Crystal record: Cu2NiInF7 (Imma)

The starting structure is that of Na2ZnAlF7 (Imma), with Zn replaced by Ni, Al replaced by In, and Na replaced by Cu.

Method
VASP relaxed the atoms and the lattice in PBE+U, with PBE PAW potentials (F, Ni_pv, Cu, In_d), a 520 eV cutoff, Gaussian smearing of 0.05 eV, U = 6.2 eV on Ni d and 4×4×4 k-points along the computed cell's own vectors. r2SCAN was run once at that geometry, with no U, from the same starting spins. The spins are collinear and spin–orbit coupling is left out, so no moment has an orbital part. An atom's moment is the part within a sphere round it, so the atoms' moments needn't add up to the cell's. In a test, such moments on V to Ni lay typically 0.2 to 0.4 μB from measured ordered moments. In a test, a search of spin orders like the one below ended with antiparallel spins for three in four known antiferromagnets, and with parallel ones for seven in eight ferromagnets.

Computing times, on virtual CPUs of a shared server
Method | k-points | Work | Runs | Total CPU time
PBE+U (VASP) | 4×4×4 | 1 cell of 22 atoms, relaxed | 5 | 8.2 h
r2SCAN (VASP) | 4×4×4 | 1 cell of 22 atoms, fixed geometry | 1 | 3 h
A total includes any relaxation, mostly from another method's geometry, and further runs for band edges, spin states, other properties or references, whose cells and meshes can differ.

A machine-learned potential finds that the relaxed structure, once disturbed, distorts and gains about 37 meV per atom or more. The PBE+U formation energy is against the pure elements, each relaxed by the same method but with no U on Ni. It includes the fitted corrections of Wang et al. (2021) that the Materials Project uses: −0.462 eV for each F and −2.541 eV for each Ni. In a test on known compounds, such values lay typically 0.05 eV per atom from measured enthalpies, and over 0.18 in one case of ten. It doesn't show whether the crystal is stable against other compounds.

Structure
The crystal is orthorhombic (Imma). Its 22-atom cell in POSCAR format:
Cu2NiInF7
1.0
-3.8432 5.4172 3.5573
3.8432 -5.4172 3.5573
3.8432 5.4172 -3.5573
F Ni Cu In
14 2 4 2
Direct
0.9128 0.3341 0.1682
0.6794 0.7697 0.9097
0.3341 0.2554 0.6682
0.64 0.2303 0.4097
0.6659 0.7446 0.3318
0.36 0.7697 0.5903
0.9128 0.7446 0.5787
0.068 0.818 0.25
0.932 0.182 0.75
0.0872 0.6659 0.8318
0.6659 0.3341 0.9213
0.0872 0.2554 0.4213
0.3341 0.6659 0.0787
0.3206 0.2303 0.0903
0 0 0.5
0 0.5 0
0 0 0
0.5 0.5 0.5
0.5 0 0
0.5 0 0.5
0.5 0.5 0
0 0.5 0.5

Spin moments in μB, in the same order of atoms:
PBE+U: −0.02 0.00 0.02 0.00 0.02 0.00 0.02 0.00 0.00 −0.02 −0.02 0.02 −0.02 0.00 1.84 −1.84 0.00 0.00 0.00 0.00 0.00 0.00
r2SCAN: −0.03 0.00 0.03 0.00 0.03 0.00 0.03 0.00 0.00 −0.03 −0.03 0.03 −0.03 0.00 1.75 −1.75 0.00 0.00 0.00 0.00 0.00 0.00

Results
Net spin moment of the 22-atom cell: PBE+U gives 0.00 μB, r2SCAN gives 0.00 μB
Formation energy: PBE+U gives −2.016 eV/atom
Volume: PBE+U gives 13.47 Å³ per atom

In PBE+U the state given has antiparallel spins that cancel, and a gap at the computed k-points. Its spins started with sizes of 3 μB on Ni. The crystal was first relaxed from a start with parallel spins, and one other pattern of signs was then tried at that geometry. That lay 12 meV per atom of Ni below the first state, so it was relaxed in its turn and is the one given. The first had parallel spins, with a net moment of 4.00 μB for this cell. An order that wasn't tried may lie lower. The relaxation kept the symmetry of the atoms and their starting spins. Any distortions of under 0.02 Å were then averaged out.